Relaxed structures: SnGe7

One point defect at a time was put into SnGe7: Ge vacancy (site 1 of 7); Sn-on-Ge antisite (site 6 of 7). The perfect cell has 32 atoms. Its lattice was held, and the atoms relaxed.

SnGe7 (R3m), relaxed in r2SCAN:
{"group": "R3m", "cell": {"a": 4.097, "c": 40.196}, "sites": [["Ge", "3a", 0, 0, 0.1875], ["Ge", "3a", 0, 0, 0.2488], ["Ge", "3a", 0, 0, 0.44], ["Ge", "3a", 0, 0, 0.5013], ["Ge", "3a", 0, 0, 0.7535], ["Ge", "3a", 0, 0, 0.9352], ["Ge", "3a", 0, 0, 0.9961], ["Sn", "3a", 0, 0, 0.6876]]}

A neutral Ge vacancy (site 1 of 7) in SnGe7 (R3m), 32-atom cell, relaxed in r2SCAN:
{"group": "R3m", "cell": {"a": 8.194, "c": 40.196}, "sites": [["Ge", "3a", 0, 0, 0.0603], ["Ge", "3a", 0, 0, 0.247], ["Ge", "3a", 0, 0, 0.499], ["Ge", "3a", 0, 0, 0.5618], ["Ge", "3a", 0, 0, 0.7507], ["Ge", "3a", 0, 0, 0.8121], ["Ge", "9b", 0.0001, 0.5, 0.5602], ["Ge", "9b", 0.0002, 0.5001, 0.4986], ["Ge", "9b", 0.0011, 0.5006, 0.0643], ["Ge", "9b", 0.0012, 0.5006, 0.812], ["Ge", "9b", 0.0037, 0.5019, 0.7498], ["Ge", "9b", 0.1683, 0.3366, 0.581], ["Ge", "9b", 0.17, 0.34, 0.3365], ["Sn", "3a", 0, 0, 0.3134], ["Sn", "9b", 0.1883, 0.3766, 0.6481]]}

A neutral Ge vacancy (site 1 of 7) in SnGe7 (R3m), 32-atom cell, relaxed in PBEsol:
{"group": "R3m", "cell": {"a": 8.185, "c": 40.207}, "sites": [["Ge", "3a", 0, 0, 0.0574], ["Ge", "3a", 0, 0, 0.2473], ["Ge", "3a", 0, 0, 0.4992], ["Ge", "3a", 0, 0, 0.5624], ["Ge", "3a", 0, 0, 0.7505], ["Ge", "3a", 0, 0, 0.812], ["Ge", "9b", 0.0001, 0.5001, 0.4987], ["Ge", "9b", 0.0005, 0.5003, 0.5604], ["Ge", "9b", 0.0012, 0.5006, 0.8118], ["Ge", "9b", 0.0021, 0.501, 0.0641], ["Ge", "9b", 0.0068, 0.5034, 0.7495], ["Ge", "9b", 0.1685, 0.3371, 0.5816], ["Ge", "9b", 0.1723, 0.3446, 0.3362], ["Sn", "3a", 0, 0, 0.3137], ["Sn", "9b", 0.1952, 0.3905, 0.6489]]}

A neutral Sn-on-Ge antisite (site 6 of 7) in SnGe7 (R3m), 32-atom cell, relaxed in r2SCAN:
{"group": "R3m", "cell": {"a": 8.194, "c": 40.196}, "sites": [["Ge", "3a", 0, 0, 0.0039], ["Ge", "3a", 0, 0, 0.0647], ["Ge", "3a", 0, 0, 0.2463], ["Ge", "3a", 0, 0, 0.4989], ["Ge", "3a", 0, 0, 0.5602], ["Ge", "3a", 0, 0, 0.8156], ["Ge", "9b", 0, 0.5, 0.2465], ["Ge", "9b", 0.003, 0.5015, 0.0032], ["Ge", "9b", 0.0131, 0.5066, 0.0638], ["Ge", "9b", 0.1669, 0.3339, 0.1459], ["Ge", "9b", 0.167, 0.334, 0.0845], ["Ge", "9b", 0.1673, 0.3345, 0.8937], ["Ge", "9b", 0.1676, 0.3353, 0.8328], ["Sn", "3a", 0, 0, 0.3111], ["Sn", "3a", 0, 0, 0.7511], ["Sn", "9b", 0, 0.5, 0.3124]]}

A neutral Sn-on-Ge antisite (site 6 of 7) in SnGe7 (R3m), 32-atom cell, relaxed in PBEsol:
{"group": "R3m", "cell": {"a": 8.185, "c": 40.207}, "sites": [["Ge", "3a", 0, 0, 0.004], ["Ge", "3a", 0, 0, 0.0648], ["Ge", "3a", 0, 0, 0.2461], ["Ge", "3a", 0, 0, 0.4989], ["Ge", "3a", 0, 0, 0.5602], ["Ge", "3a", 0, 0, 0.8156], ["Ge", "9b", 0, 0.5, 0.2465], ["Ge", "9b", 0.0031, 0.5016, 0.0033], ["Ge", "9b", 0.0134, 0.5067, 0.0638], ["Ge", "9b", 0.1668, 0.3337, 0.0846], ["Ge", "9b", 0.1669, 0.3339, 0.1459], ["Ge", "9b", 0.1672, 0.3344, 0.8937], ["Ge", "9b", 0.1677, 0.3353, 0.8328], ["Sn", "3a", 0, 0, 0.3109], ["Sn", "3a", 0, 0, 0.7511], ["Sn", "9b", 0, 0.5, 0.3122]]}
